Computed properties of NaSbO3 (Cmcm)

This crystal was modelled from NaTaO3 (Pna21) by replacing Ta by Sb, then relaxing it anew from a structure of space group Cmcm.

The geometry is from r2SCAN (VASP, 520 eV cutoff) under symmetry constraints. Single-point runs followed with the hybrid HSE03 (VASP). Values from PBEsol (Quantum ESPRESSO) follow a separate relaxation.

Computing times, on virtual CPUs of a shared AMD EPYC server
Method | k-points | One run
r2SCAN (VASP) | 4×4×3 | not given
r2SCAN (GPAW) | 4×4×3 | 19 min on 8 CPUs
PBEsol (Quantum ESPRESSO) | 4×4×3 | not given
r2SCAN+D3(BJ) (GPAW) | 4×4×3 | 12 min on 8 CPUs
HSE03 (VASP) | 2×2×2 | not given
One run is the wall time to compute the 20-atom cell from scratch, at fixed geometry with those k-points, plus any analysis of its bands, orbitals and charges, which differs between methods.

A machine-learned potential finds that this structure, once disturbed, distorts and gains at least 11 meV per atom.

data_NaSbO3
_symmetry_space_group_name_H-M 'Cmcm'
_symmetry_Int_Tables_number 63
_cell_length_a 7.632
_cell_length_b 7.718
_cell_length_c 7.744
_cell_angle_alpha 90
_cell_angle_beta 90
_cell_angle_gamma 90
loop_
_atom_site_label
_atom_site_fract_x
_atom_site_fract_y
_atom_site_fract_z
O1 0.1995 0.2421 0.25
O2 0 0.1993 0.5468
O3 0.3052 0 0
Na1 0 0.0147 0.25
Na2 0 0.5031 0.25
Sb1 0.25 0.25 0

At 0 K, the machine-learned potential MACE-MPA-0 finds it unstable, with imaginary vibration at the zone centre (down to 86i cm⁻¹). In r2SCAN another structure, of space group Pnma, lies 12 meV/atom lower.

Property | r2SCAN | HSE03 | PBEsol
Band gap (eV) | 1.61 | 2.27 | 0.99
Formation energy (eV/atom) | −1.796 | n/a | −1.554
Volume per atom (Å³) | 11.40 | n/a | 11.60
Harmonic-mean electron mass (m_e) | 0.444 | n/a | 0.478
Harmonic-mean hole mass (m_e) | n/a | n/a | 1.49

In r2SCAN the gap is direct; the valence edge is mainly O p; the conduction edge is mainly O p and Sb s. In GPAW, r2SCAN gives a band gap of 1.81 eV.

A sample of this composition has been made, with a cell that fits R-3 (Olmi and Sabelli, 1994).